Orthorhombic NbWRe2P4 from first principles

This crystal was built from WMoP2 (Pmm2; itself made from MoP by substitution) by replacing Mo by Re, then making a 1 + 1 superlattice of W and Nb (010) planes ({11-20} on the underlying hexagonal axes).

PBEsol: plane-wave DFT (VASP), gave the structure
PET-OMAD-S: machine-learned potential, relaxed for itself
r2SCAN: meta-GGA DFT (Quantum ESPRESSO), at the PBEsol geometry

Computing times, on virtual CPUs of a shared server
Method | k-points | One run
PBEsol (VASP) | 11×6×6 | not given
r2SCAN (Quantum ESPRESSO) | 11×6×6 | 3.3 min on 12 CPUs
PET-OMAD-S | n/a | under 1 s on 1 CPU
One run is the wall time to compute the 8-atom cell from scratch, at fixed geometry with those k-points, plus any analysis of its bands, orbitals and charges, which differs between methods.

The density of states is a broadened average over interpolated bands, and can be 20% or more from the value at the Fermi level itself. The formation energy's elemental references include orthorhombic P.

The crystal is orthorhombic, Pmm2 (No. 25), with a = 3.176 Å, b = 6.460 Å, c = 5.585 Å. Its sites are P 1d (1/2, 1/2, 0.159), 1c (1/2, 0, 0.170), 2h (1/2, 0.247, 0.668); Re 2g (0, 0.246, 0.999); Nb 1b (0, 1/2, 0.499); W 1a (0, 0, 0.503).

At 0 K, PET-OMAD-S finds it unstable, with imaginary vibration in a supercell of 16 atoms (down to 66i cm⁻¹).

Property | Method and value
Formation energy (eV/atom) | PBEsol gives −0.507, PET-OMAD-S gives −0.524
Volume per atom (Å³) | PBEsol gives 14.32, PET-OMAD-S gives 14.28
Bulk modulus (GPa) | PET-OMAD-S gives 223
Density of states within 0.4 eV of E_F (states/eV per atom) | PBEsol gives 0.49, r2SCAN gives 0.43

It has no band gap in PBEsol, and the states at the Fermi level are mainly Re d and Nb d.